MgCdZn2O4 (P4mm)

This crystal was modelled from MgZnO2 (P4/mmm; itself made from MgO by substitution) by making a 1 + 1 superlattice of Mg and Cd (001) planes, then rearranging the Mg and Zn atoms into a pattern of space group P4mm.

How was it computed?
The geometry is from LDA (VASP, 520 eV cutoff) under symmetry constraints. Single-point runs followed with the hybrid PBE0@PBE (GPAW) and LAK (VASP).

Computing times, on virtual CPUs of a shared server
Method | k-points | One run
LDA (VASP) | 11×11×4 | not given
LAK (VASP) | 11×11×4 | not given
PBE0@PBE (GPAW) | 6×6×2 | 5.9 min on 4 CPUs
One run is the wall time to compute the 8-atom cell from scratch, at fixed geometry with those k-points, plus any analysis of its bands, orbitals and charges, which differs between methods.

A machine-learned potential finds that this structure, once disturbed, distorts and gains at least 16 meV per atom.

What does the calculation predict?
Band gap (eV): LDA gives 0.34, PBE0@PBE gives 2.48, LAK gives 1.23
Formation energy (eV/atom): LDA gives −1.836
Volume per atom (Å³): LDA gives 10.34
Harmonic-mean electron mass (m_e): LDA gives 0.210

In LDA the gap is indirect; the valence edge is mainly O p and Cd d; the conduction edge is mainly O s and Zn s. The machine-learned potential MACE-MPA-0 has no result, as it relaxes the parent to another structure.

Where are the atoms?
The crystal is tetragonal, P4mm (No. 99), with a = 3.090 Å, c = 8.665 Å. Its sites are O 1a (0, 0, 0.240), 1a (0, 0, 0.750), 1b (1/2, 1/2, 0.983), 1b (1/2, 1/2, 0.517); Cd 1b (1/2, 1/2, 0.253); Zn 1b (1/2, 1/2, 0.752), 1a (0, 0, 0.517); Mg 1a (0, 0, 0.988). Mg has 6 O at 2.07 to 2.19 Å; Zn has 6 O at 2.00 to 2.40 Å; Cd has 6 O at 2.19 to 2.34 Å.